Crystal record: Au4Li4Ge (I4/mmm)

This crystal was derived from Au4Ag4Sn (I4/mmm) by replacing Sn by Ge, then replacing Ag by Li.

The geometry is from r2SCAN (500 eV cutoff) under symmetry constraints. Values from PBEsol and the machine-learned potential MACE-MPA-0 follow a separate relaxation.

Computing times, on virtual CPUs of a shared AMD EPYC server
Method | k-points | One run
r2SCAN | 9×9×9 | 67 s on 1 CPU
PBEsol | 9×9×9 | 41 s on 1 CPU
r2SCAN+SOC | 9×9×9 | 92 s on 2 CPUs
HSE06 | 9×9×9 | 39 s on 16 CPUs
HSE12s | 9×9×9 | 44 s on 16 CPUs
MACE-MPA-0 | n/a | under 1 s on 1 CPU
One run is the wall time to compute the 9-atom cell from scratch, at fixed geometry with those k-points, plus any analysis of its bands, orbitals and charges, which differs between methods.

r2SCAN: This metal's shear constants change too much with the k-mesh or smearing to give. The density of states is a broadened average over interpolated bands, and can be 20% or more from the value at the Fermi level itself.

The crystal is tetragonal (I4/mmm). Its primitive cell in extended XYZ format, in Å:
9
Lattice="-4.3498 4.3498 1.9373 4.3498 -4.3498 1.9373 4.3498 4.3498 -1.9373" pbc="T T T"
Li 2.687 0 0
Li 6.013 0 0
Li 0 2.687 0
Li 0 6.013 0
Ge 0 0 0
Au 2.878 2.878 0
Au 1.472 1.472 1.937
Au 1.472 -1.472 1.937
Au -1.472 1.472 1.937

At 0 K, PBEsol finds no imaginary vibration at the zone centre, though MACE-MPA-0 finds it unstable, with imaginary vibration in a supercell of 72 atoms (down to 30i cm⁻¹).

Property | r2SCAN | PBEsol | MACE-MPA-0
Formation energy (eV/atom) | −0.362 | −0.379 | −0.384
Volume per atom (Å³) | 16.29 | 15.86 | 17.12
Bulk modulus (GPa) | 65 | 70 | 53
Density of states at E_F (states/eV per atom) | 0.29 | 0.31 | n/a
Highest phonon at Γ (cm⁻¹) | n/a | 383 | 352

It has no band gap in r2SCAN. It has none in HSE06 or HSE12s either.